Relaxed structures: Pb4S2SeTe

In Pb4S2SeTe, every Pb atom was replaced by Ge, Cd or Sn. Each began in the structure of Pb4S2SeTe, and the atoms and the lattice relaxed within its symmetry.

Pb4S2SeTe (P4mm), relaxed in LAK (VASP):
{"group": "P4mm", "cell": {"a": 4.453, "c": 13.107}, "sites": [["Pb", "1a", 0, 0, 0.0058], ["Pb", "1a", 0, 0, 0.4759], ["Pb", "1b", 0.5, 0.5, 0.2467], ["Pb", "1b", 0.5, 0.5, 0.7147], ["S", "1a", 0, 0, 0.2656], ["S", "1b", 0.5, 0.5, 0.4989], ["Se", "1b", 0.5, 0.5, 0.0253], ["Te", "1a", 0, 0, 0.7671]]}

Pb4S2SeTe (P4mm), relaxed in LDA (CP2K):
{"group": "P4mm", "cell": {"a": 4.247, "c": 12.121}, "sites": [["Pb", "1a", 0, 0, 0.0124], ["Pb", "1a", 0, 0, 0.4853], ["Pb", "1b", 0.5, 0.5, 0.2481], ["Pb", "1b", 0.5, 0.5, 0.7269], ["S", "1a", 0, 0, 0.2572], ["S", "1b", 0.5, 0.5, 0.4993], ["Se", "1b", 0.5, 0.5, 0.0119], ["Te", "1a", 0, 0, 0.7588]]}

Ge4S2SeTe (P4mm), unstable to distortion according to a learned potential, relaxed in PBEsol (Quantum ESPRESSO):
{"group": "P4mm", "cell": {"a": 3.943, "c": 11.243}, "sites": [["Ge", "1a", 0, 0, 0.01], ["Ge", "1a", 0, 0, 0.4809], ["Ge", "1b", 0.5, 0.5, 0.2468], ["Ge", "1b", 0.5, 0.5, 0.7193], ["S", "1a", 0, 0, 0.2621], ["S", "1b", 0.5, 0.5, 0.5019], ["Se", "1b", 0.5, 0.5, 0.0177], ["Te", "1a", 0, 0, 0.7613]]}

Ge4S2SeTe (P4mm), unstable to distortion according to a learned potential, relaxed in LAK (VASP):
{"group": "P4mm", "cell": {"a": 4.104, "c": 11.928}, "sites": [["Ge", "1a", 0, 0, 0.4721], ["Ge", "1a", 0, 0, 0.9968], ["Ge", "1b", 0.5, 0.5, 0.2419], ["Ge", "1b", 0.5, 0.5, 0.7125], ["S", "1a", 0, 0, 0.2727], ["S", "1b", 0.5, 0.5, 0.51], ["Se", "1b", 0.5, 0.5, 0.0289], ["Te", "1a", 0, 0, 0.7652]]}

Ge4S2SeTe (P4mm), unstable to distortion according to a learned potential, relaxed in LDA (CP2K):
{"group": "P4mm", "cell": {"a": 3.919, "c": 11.164}, "sites": [["Ge", "1a", 0, 0, 0.0086], ["Ge", "1a", 0, 0, 0.4798], ["Ge", "1b", 0.5, 0.5, 0.2463], ["Ge", "1b", 0.5, 0.5, 0.7191], ["S", "1a", 0, 0, 0.2632], ["S", "1b", 0.5, 0.5, 0.5031], ["Se", "1b", 0.5, 0.5, 0.0187], ["Te", "1a", 0, 0, 0.7614]]}

Cd4S2SeTe (P4mm), unstable to distortion according to a learned potential, relaxed in r2SCAN (our DFT code):
{"group": "P4mm", "cell": {"a": 4.003, "c": 11.636}, "sites": [["Cd", "1a", 0, 0, 0.0253], ["Cd", "1a", 0, 0, 0.4838], ["Cd", "1b", 0.5, 0.5, 0.2537], ["Cd", "1b", 0.5, 0.5, 0.7132], ["S", "1a", 0, 0, 0.2604], ["S", "1b", 0.5, 0.5, 0.4874], ["Se", "1b", 0.5, 0.5, 0.0203], ["Te", "1a", 0, 0, 0.7561]]}

Cd4S2SeTe (P4mm), unstable to distortion according to a learned potential, relaxed in PBEsol (Quantum ESPRESSO):
{"group": "P4mm", "cell": {"a": 3.949, "c": 11.557}, "sites": [["Cd", "1a", 0, 0, 0.0255], ["Cd", "1a", 0, 0, 0.4844], ["Cd", "1b", 0.5, 0.5, 0.253], ["Cd", "1b", 0.5, 0.5, 0.7112], ["S", "1a", 0, 0, 0.2603], ["S", "1b", 0.5, 0.5, 0.4867], ["Se", "1b", 0.5, 0.5, 0.0193], ["Te", "1a", 0, 0, 0.7595]]}

Cd4S2SeTe (P4mm), unstable to distortion according to a learned potential, relaxed in LAK (VASP):
{"group": "P4mm", "cell": {"a": 4.06, "c": 12.15}, "sites": [["Cd", "1a", 0, 0, 0.0212], ["Cd", "1a", 0, 0, 0.4768], ["Cd", "1b", 0.5, 0.5, 0.255], ["Cd", "1b", 0.5, 0.5, 0.7059], ["S", "1a", 0, 0, 0.2631], ["S", "1b", 0.5, 0.5, 0.4882], ["Se", "1b", 0.5, 0.5, 0.0296], ["Te", "1a", 0, 0, 0.7602]]}

Cd4S2SeTe (P4mm), unstable to distortion according to a learned potential, relaxed in LDA (CP2K):
{"group": "P4mm", "cell": {"a": 3.939, "c": 11.455}, "sites": [["Cd", "1a", 0, 0, 0.023], ["Cd", "1a", 0, 0, 0.4852], ["Cd", "1b", 0.5, 0.5, 0.2526], ["Cd", "1b", 0.5, 0.5, 0.7146], ["S", "1a", 0, 0, 0.2591], ["S", "1b", 0.5, 0.5, 0.4879], ["Se", "1b", 0.5, 0.5, 0.018], ["Te", "1a", 0, 0, 0.7596]]}

Sn4S2SeTe (P4mm), unstable to distortion according to a learned potential, relaxed in PBEsol (Quantum ESPRESSO):
{"group": "P4mm", "cell": {"a": 4.216, "c": 11.924}, "sites": [["S", "1a", 0, 0, 0.2552], ["S", "1b", 0.5, 0.5, 0.5007], ["Se", "1b", 0.5, 0.5, 0.01], ["Sn", "1a", 0, 0, 0.0138], ["Sn", "1a", 0, 0, 0.4864], ["Sn", "1b", 0.5, 0.5, 0.249], ["Sn", "1b", 0.5, 0.5, 0.7291], ["Te", "1a", 0, 0, 0.7558]]}

Sn4S2SeTe (P4mm), unstable to distortion according to a learned potential, relaxed in LAK (VASP):
{"group": "P4mm", "cell": {"a": 4.4, "c": 12.753}, "sites": [["S", "1a", 0, 0, 0.2718], ["S", "1b", 0.5, 0.5, 0.5068], ["Se", "1b", 0.5, 0.5, 0.0263], ["Sn", "1a", 0, 0, 0.4758], ["Sn", "1a", 0, 0, 0.9988], ["Sn", "1b", 0.5, 0.5, 0.2423], ["Sn", "1b", 0.5, 0.5, 0.7132], ["Te", "1a", 0, 0, 0.765]]}

Sn4S2SeTe (P4mm), unstable to distortion according to a learned potential, relaxed in LDA (CP2K):
{"group": "P4mm", "cell": {"a": 4.183, "c": 11.853}, "sites": [["S", "1a", 0, 0, 0.2567], ["S", "1b", 0.5, 0.5, 0.5021], ["Se", "1b", 0.5, 0.5, 0.0121], ["Sn", "1a", 0, 0, 0.012], ["Sn", "1a", 0, 0, 0.4848], ["Sn", "1b", 0.5, 0.5, 0.2479], ["Sn", "1b", 0.5, 0.5, 0.7276], ["Te", "1a", 0, 0, 0.7569]]}

Sn4S2SeTe (P4mm), held on the lattice of Pb4S2SeTe, relaxed in r2SCAN (our DFT code):
{"group": "P4mm", "cell": {"a": 4.365, "c": 12.574}, "sites": [["S", "1a", 0, 0, 0.2678], ["S", "1b", 0.5, 0.5, 0.5045], ["Se", "1b", 0.5, 0.5, 0.0257], ["Sn", "1a", 0, 0, 0.0025], ["Sn", "1a", 0, 0, 0.4759], ["Sn", "1b", 0.5, 0.5, 0.2451], ["Sn", "1b", 0.5, 0.5, 0.715], ["Te", "1a", 0, 0, 0.7634]]}

Sn4S2SeTe (P4mm), held on the lattice of Pb4S2SeTe, relaxed in PBEsol (Quantum ESPRESSO):
{"group": "P4mm", "cell": {"a": 4.315, "c": 12.281}, "sites": [["S", "1a", 0, 0, 0.2603], ["S", "1b", 0.5, 0.5, 0.5018], ["Se", "1b", 0.5, 0.5, 0.0203], ["Sn", "1a", 0, 0, 0.0102], ["Sn", "1a", 0, 0, 0.4804], ["Sn", "1b", 0.5, 0.5, 0.2481], ["Sn", "1b", 0.5, 0.5, 0.7203], ["Te", "1a", 0, 0, 0.7586]]}

Sn4S2SeTe (P4mm), held on the lattice of Pb4S2SeTe, relaxed in LAK (VASP):
{"group": "P4mm", "cell": {"a": 4.454, "c": 13.089}, "sites": [["S", "1a", 0, 0, 0.2736], ["S", "1b", 0.5, 0.5, 0.5078], ["Se", "1b", 0.5, 0.5, 0.0316], ["Sn", "1a", 0, 0, 0.4717], ["Sn", "1a", 0, 0, 0.9969], ["Sn", "1b", 0.5, 0.5, 0.2419], ["Sn", "1b", 0.5, 0.5, 0.7093], ["Te", "1a", 0, 0, 0.7673]]}

Sn4S2SeTe (P4mm), held on the lattice of Pb4S2SeTe, relaxed in LDA (CP2K):
{"group": "P4mm", "cell": {"a": 4.247, "c": 12.124}, "sites": [["S", "1a", 0, 0, 0.2603], ["S", "1b", 0.5, 0.5, 0.5027], ["Se", "1b", 0.5, 0.5, 0.0193], ["Sn", "1a", 0, 0, 0.0094], ["Sn", "1a", 0, 0, 0.4806], ["Sn", "1b", 0.5, 0.5, 0.2474], ["Sn", "1b", 0.5, 0.5, 0.7214], ["Te", "1a", 0, 0, 0.7589]]}
